Relaxed structures: In2SeS

Sheets with different numbers of (010) layers were taken from layered In2SeS, stacked as in the bulk. Indices refer to the conventional cell of the ordered crystal (Pmn21). On the hexagonal axes of the simpler crystal in which S and Se aren't told apart, (010) is of the type {0001}. Each sheet stands free in vacuum, and its atoms and in-plane lattice relaxed.

In2SeS (Pmn21), relaxed in HSE06+D3 (VASP):
{"group": "Pmn2_1", "cell": {"a": 3.948, "b": 16.935, "c": 6.837}, "sites": [["In", "2a", 0, 0.0829, 0.325], ["In", "2a", 0, 0.4184, 0.0082], ["In", "2a", 0, 0.5832, 0.0028], ["In", "2a", 0, 0.9181, 0.3306], ["S", "2a", 0, 0.3516, 0.3378], ["S", "2a", 0, 0.8516, 0.6609], ["Se", "2a", 0, 0.1584, 0.6614], ["Se", "2a", 0, 0.6582, 0.34]]}

In2SeS (Pmn21), relaxed in rVV10 (our DFT code):
{"group": "Pmn2_1", "cell": {"a": 4.028, "b": 16.547, "c": 6.972}, "sites": [["In", "2a", 0, 0.0867, 0.3249], ["In", "2a", 0, 0.416, 0.0084], ["In", "2a", 0, 0.5873, 0.0025], ["In", "2a", 0, 0.9153, 0.3308], ["S", "2a", 0, 0.3444, 0.3364], ["S", "2a", 0, 0.8447, 0.6604], ["Se", "2a", 0, 0.1654, 0.6619], ["Se", "2a", 0, 0.665, 0.3413]]}

In2SeS (Pmn21), relaxed in r2SCAN+D3(BJ) (our DFT code):
{"group": "Pmn2_1", "cell": {"a": 3.946, "b": 16.675, "c": 6.83}, "sites": [["In", "2a", 0, 0.0841, 0.3251], ["In", "2a", 0, 0.4177, 0.0081], ["In", "2a", 0, 0.5849, 0.0026], ["In", "2a", 0, 0.917, 0.3307], ["S", "2a", 0, 0.3481, 0.3369], ["S", "2a", 0, 0.8484, 0.661], ["Se", "2a", 0, 0.1613, 0.6615], ["Se", "2a", 0, 0.661, 0.3407]]}

In2SeS (Pmn21), relaxed in r2SCAN+D3(BJ)-ATM+SOC (our DFT code):
{"group": "Pmn2_1", "cell": {"a": 3.949, "b": 16.748, "c": 6.834}, "sites": [["In", "2a", 0, 0.0838, 0.325], ["In", "2a", 0, 0.4179, 0.0082], ["In", "2a", 0, 0.5844, 0.0028], ["In", "2a", 0, 0.9173, 0.3305], ["S", "2a", 0, 0.3489, 0.3372], ["S", "2a", 0, 0.8492, 0.6609], ["Se", "2a", 0, 0.1606, 0.6614], ["Se", "2a", 0, 0.6603, 0.3406]]}

A sheet of In2SeS (Pmn21), 1 layer, relaxed in HSE06+D3 (VASP):
8
Lattice="3.9437 0 0 0 6.8271 0 0 0 18.4749" pbc="T T F"
Se 0 4.516 6.54
S 1.972 1.101 6.724
In 0 2.223 7.839
In 1.972 5.669 7.843
In 0 2.255 10.631
In 1.972 5.637 10.636
S 0 4.514 11.751
Se 1.972 1.102 11.935

A sheet of In2SeS (Pmn21), 1 layer, relaxed in rVV10 (our DFT code):
8
Lattice="4.0116 0 0 0 6.9375 0 0 0 18.4749" pbc="T T F"
Se 0 4.59 6.475
S 2.006 1.118 6.672
In 0 2.261 7.819
In 2.006 5.758 7.822
In 0 2.29 10.653
In 2.006 5.73 10.656
S 0 4.587 11.803
Se 2.006 1.121 12

A sheet of In2SeS (Pmn21), 1 layer, relaxed in r2SCAN+D3(BJ) (our DFT code):
8
Lattice="3.9412 0 0 0 6.8162 0 0 0 18.4749" pbc="T T F"
Se 0 4.509 6.528
S 1.971 1.099 6.712
In 0 2.221 7.84
In 1.971 5.658 7.845
In 0 2.25 10.63
In 1.971 5.629 10.635
S 0 4.507 11.763
Se 1.971 1.101 11.947

A sheet of In2SeS (Pmn21), 1 layer, relaxed in r2SCAN+D3(BJ)-ATM+SOC (our DFT code):
8
Lattice="3.9415 0 0 0 6.8172 0 0 0 18.4749" pbc="T T F"
Se 0 4.51 6.53
S 1.971 1.099 6.713
In 0 2.221 7.841
In 1.971 5.659 7.846
In 0 2.25 10.629
In 1.971 5.63 10.634
S 0 4.508 11.761
Se 1.971 1.101 11.945

A sheet of In2SeS (Pmn21), 2 layers, relaxed in HSE06+D3 (VASP):
16
Lattice="3.9454 0 0 0 6.8314 0 0 0 26.7399" pbc="T T F"
Se 0 4.522 6.424
S 1.973 1.101 6.617
In 0 2.23 7.723
In 1.973 5.67 7.732
In 0 2.265 10.513
In 1.973 5.635 10.525
S 0 4.519 11.642
Se 1.973 1.103 11.804
Se 0 2.317 14.944
S 1.973 5.726 15.106
In 0 0.014 16.221
In 1.973 3.473 16.235
In 0 0.047 19.014
In 1.973 3.437 19.025
S 0 2.308 20.132
Se 1.973 5.73 20.322

A sheet of In2SeS (Pmn21), 2 layers, relaxed in rVV10 (our DFT code):
16
Lattice="4.0195 0 0 0 6.9539 0 0 0 26.7399" pbc="T T F"
Se 0 4.605 6.465
S 2.01 1.117 6.674
In 0 2.272 7.803
In 2.01 5.767 7.818
In 0 2.308 10.635
In 2.01 5.733 10.656
S 0 4.599 11.809
Se 2.01 1.124 11.966
Se 0 2.365 14.786
S 2.01 5.824 14.936
In 0 0.012 16.086
In 2.01 3.54 16.118
In 0 0.044 18.925
In 2.01 3.502 18.949
S 0 2.345 20.076
Se 2.01 5.838 20.28

A sheet of In2SeS (Pmn21), 2 layers, relaxed in r2SCAN+D3(BJ) (our DFT code):
16
Lattice="3.9433 0 0 0 6.8224 0 0 0 26.7399" pbc="T T F"
Se 0 4.518 6.486
S 1.972 1.1 6.68
In 0 2.23 7.798
In 1.972 5.66 7.808
In 0 2.265 10.585
In 1.972 5.628 10.599
S 0 4.516 11.734
Se 1.972 1.103 11.885
Se 0 2.316 14.864
S 1.972 5.713 15.012
In 0 0.011 16.142
In 1.972 3.468 16.169
In 0 0.043 18.934
In 1.972 3.434 18.954
S 0 2.301 20.07
Se 1.972 5.725 20.26

A sheet of In2SeS (Pmn21), 2 layers, relaxed in r2SCAN+D3(BJ)-ATM+SOC (our DFT code):
16
Lattice="3.945 0 0 0 6.8256 0 0 0 26.7399" pbc="T T F"
Se 0 4.518 6.47
S 1.973 1.098 6.665
In 0 2.229 7.782
In 1.973 5.661 7.791
In 0 2.263 10.568
In 1.973 5.629 10.581
S 0 4.515 11.714
Se 1.973 1.102 11.869
Se 0 2.318 14.881
S 1.973 5.719 15.032
In 0 0.014 16.161
In 1.973 3.471 16.185
In 0 0.045 18.952
In 1.973 3.437 18.97
S 0 2.305 20.085
Se 1.973 5.729 20.275

A sheet of In2SeS (Pmn21), 3 layers, relaxed in HSE06+D3 (VASP):
24
Lattice="3.9482 0 0 0 6.8359 0 0 0 35.0203" pbc="T T F"
Se 0 4.525 6.421
S 1.974 1.102 6.616
In 0 2.232 7.718
In 1.974 5.674 7.727
In 0 2.266 10.506
In 1.974 5.636 10.518
S 0 4.521 11.631
Se 1.974 1.103 11.791
Se 0 2.321 14.836
S 1.974 5.724 15.001
In 0 0.015 16.103
In 1.974 3.471 16.129
In 0 0.053 18.891
In 1.974 3.433 18.917
S 0 2.306 20.019
Se 1.974 5.739 20.185
Se 0 4.521 23.229
S 1.974 1.103 23.389
In 0 2.219 24.502
In 1.974 5.684 24.514
In 0 2.256 27.294
In 1.974 5.65 27.303
S 0 4.52 28.404
Se 1.974 1.107 28.599

A sheet of In2SeS (Pmn21), 3 layers, relaxed in rVV10 (our DFT code):
24
Lattice="4.0243 0 0 0 6.9617 0 0 0 35.0203" pbc="T T F"
Se 0 4.61 6.488
S 2.012 1.119 6.699
In 0 2.275 7.825
In 2.012 5.773 7.839
In 0 2.311 10.657
In 2.012 5.738 10.677
S 0 4.605 11.828
Se 2.012 1.125 11.983
Se 0 2.373 14.779
S 2.012 5.821 14.933
In 0 0.014 16.066
In 2.012 3.536 16.121
In 0 0.055 18.9
In 2.012 3.495 18.955
S 0 2.34 20.087
Se 2.012 5.854 20.241
Se 0 4.606 23.037
S 2.012 1.124 23.193
In 0 2.258 24.344
In 2.012 5.792 24.364
In 0 2.292 27.181
In 2.012 5.756 27.196
S 0 4.599 28.322
Se 2.012 1.129 28.532

A sheet of In2SeS (Pmn21), 3 layers, relaxed in r2SCAN+D3(BJ) (our DFT code):
24
Lattice="3.9445 0 0 0 6.8275 0 0 0 35.0203" pbc="T T F"
Se 0 4.52 6.465
S 1.972 1.099 6.66
In 0 2.231 7.776
In 1.972 5.663 7.786
In 0 2.266 10.564
In 1.972 5.631 10.577
S 0 4.518 11.711
Se 1.972 1.103 11.862
Se 0 2.322 14.826
S 1.972 5.711 14.978
In 0 0.014 16.096
In 1.972 3.466 16.137
In 0 0.052 18.883
In 1.972 3.428 18.925
S 0 2.297 20.043
Se 1.972 5.736 20.194
Se 0 4.517 23.159
S 1.972 1.104 23.309
In 0 2.218 24.443
In 1.972 5.68 24.457
In 0 2.25 27.234
In 1.972 5.645 27.244
S 0 4.513 28.36
Se 1.972 1.106 28.555

A sheet of In2SeS (Pmn21), 3 layers, relaxed in r2SCAN+D3(BJ)-ATM+SOC (our DFT code):
24
Lattice="3.9467 0 0 0 6.8293 0 0 0 35.0203" pbc="T T F"
Se 0 4.52 6.429
S 1.973 1.098 6.623
In 0 2.23 7.739
In 1.973 5.664 7.748
In 0 2.265 10.526
In 1.973 5.632 10.538
S 0 4.518 11.671
Se 1.973 1.103 11.825
Se 0 2.324 14.824
S 1.973 5.715 14.979
In 0 0.016 16.097
In 1.973 3.468 16.136
In 0 0.053 18.884
In 1.973 3.431 18.924
S 0 2.301 20.041
Se 1.973 5.738 20.196
Se 0 4.517 23.196
S 1.973 1.104 23.35
In 0 2.218 24.482
In 1.973 5.679 24.494
In 0 2.249 27.272
In 1.973 5.644 27.281
S 0 4.513 28.397
Se 1.973 1.105 28.591
